Triclinic Ga5SbP3As from first principles

Ga5SbP3As was modelled from Ga5P4As (I-4; itself made from GaP by substitution) by replacing 25% of the P by Sb in an ordered pattern.

How was it computed?
The geometry is from PBE (VASP, 450 eV cutoff). Values from the machine-learned potential PET-OMat-S+D3(BJ) follow a separate relaxation.

Computing times, on virtual CPUs of a shared server
Method | k-points | One run
PBE (VASP) | 5×5×5 | 4.1 min on 2 CPUs
PET-OMat-S+D3(BJ) | n/a | under 1 s on 1 CPU
One run is the wall time to compute the 10-atom cell from scratch, at fixed geometry with those k-points, plus any analysis of its bands, orbitals and charges, which differs between methods.

The formation energy's elemental references include orthorhombic P.

Where are the atoms?
data_Ga5SbP3As
_symmetry_space_group_name_H-M 'P1'
_symmetry_Int_Tables_number 1
_cell_length_a 5.692
_cell_length_b 6.957
_cell_length_c 6.969
_cell_angle_alpha 80.32
_cell_angle_beta 65.91
_cell_angle_gamma 65.85
loop_
_atom_site_label
_atom_site_fract_x
_atom_site_fract_y
_atom_site_fract_z
Sb1 0.6004 0.5981 0.2013
P1 0.7978 0.8034 0.6035
P2 0.1965 0.1974 0.4075
P3 0.4073 0.3956 0.7926
Ga1 0.9784 0.6984 0.8771
Ga2 0.1192 0.9182 0.3136
Ga3 0.3604 0.102 0.6928
Ga4 0.5255 0.287 0.0965
Ga5 0.7657 0.4944 0.5201
As1 0.9987 0.0055 0.9949

What does the calculation predict?
Method | Band gap (eV) | Formation energy (eV/atom) | Volume per atom (Å³) | Bulk modulus (GPa)
PBE | 0.80 | −0.329 | 22.98 | n/a
PET-OMat-S+D3(BJ) | n/a | −0.296 | 22.19 | 70

In PBE the gap is direct; the conduction edge is mainly Ga s and P s. Local-orbital optB88-vdW in the program CP2K disagrees on the band gap, giving 0.54 eV.

What is known of its stability?
At 0 K, PET-OMat-S+D3(BJ) finds no imaginary vibration in a supercell of 80 atoms. Its PBE energy of mixing from Ga5P4As and Ga5Sb4As in the I-4 structure is +22 meV/atom.